Relaxed structures: Fe2Pt3

Films of Fe2Pt3 with (010) faces were cut to different thicknesses. Each has the bulk's composition, and bare surfaces. The in-plane lattice was held at the bulk's, and all atoms relaxed.

Fe2Pt3 (Fdd2), spin-polarized, relaxed in PBEsol:
{"group": "Fdd2", "cell": {"a": 9.218, "b": 12.942, "c": 4.698}, "sites": [["Fe", "16b", 0.0267, 0.2984, 0.4997], ["Pt", "8a", 0, 0, 0.9655], ["Pt", "16b", 0.042, 0.3955, 0.9752]]}

The (010) surface of Fe2Pt3 (Fdd2), 6.5 Å film, spin-polarized, relaxed in PBEsol:
10
Lattice="5.1731 0 0 -2.1335 4.1859 0 0 0 18.939" pbc="T T F"
Fe 2.846 3.972 6.872
Pt 1.165 1.972 7.068
Pt 2.73 0.161 7.987
Fe -1.084 2.299 8.256
Pt 0.242 0.323 9.259
Pt 1.762 2.416 9.68
Fe 2.569 0.206 10.683
Pt -0.923 2.254 10.952
Pt 2.684 4.065 11.871
Fe 1.326 1.88 12.067

The (010) surface of Fe2Pt3 (Fdd2), 9.7 Å film, spin-polarized, relaxed in PBEsol (doubtful: the cells may differ in a second way, such as a distortion that only some of them made, so their differences needn't come from the stated change):
15
Lattice="5.1731 0 0 -2.1335 4.1859 0 0 0 22.1744" pbc="T T F"
Fe 2.583 2.93 6.844
Pt 0.759 0.981 7.233
Pt 3.311 0.663 7.775
Fe -0.651 2.938 8.445
Pt 1.859 2.578 9.232
Pt 0.12 0.672 9.804
Fe 2.678 0.317 10.396
Pt -1.308 2.567 11.087
Fe 1.209 2.205 11.779
Pt 4.559 0.297 12.371
Pt 1.995 0.011 12.943
Fe 3.178 2.253 13.73
Pt 0.558 1.896 14.4
Pt 1.8 4.148 14.942
Fe -0.849 3.817 15.331

The (010) surface of Fe2Pt3 (Fdd2), 12.9 Å film, spin-polarized, relaxed in PBEsol (doubtful: the cells may differ in a second way, such as a distortion that only some of them made, so their differences needn't come from the stated change):
20
Lattice="5.1731 0 0 -2.1335 4.1859 0 0 0 25.4098" pbc="T T F"
Fe 2.636 2.85 6.841
Pt 0.799 0.906 7.222
Pt 3.35 0.579 7.779
Fe -0.614 2.858 8.451
Pt 1.895 2.496 9.227
Pt 0.153 0.584 9.796
Fe 2.712 0.252 10.412
Pt -1.266 2.487 11.105
Fe 1.177 2.191 11.718
Pt 4.609 0.158 12.431
Pt 2.022 0.158 12.979
Fe 3.763 2.191 13.692
Pt 1.321 2.487 14.305
Fe 0.126 0.252 14.997
Pt 2.739 0.584 15.613
Pt -0.692 2.496 16.183
Fe 1.972 2.858 16.959
Pt 0.763 0.579 17.63
Pt 3.386 0.906 18.188
Fe 0.049 2.85 18.569
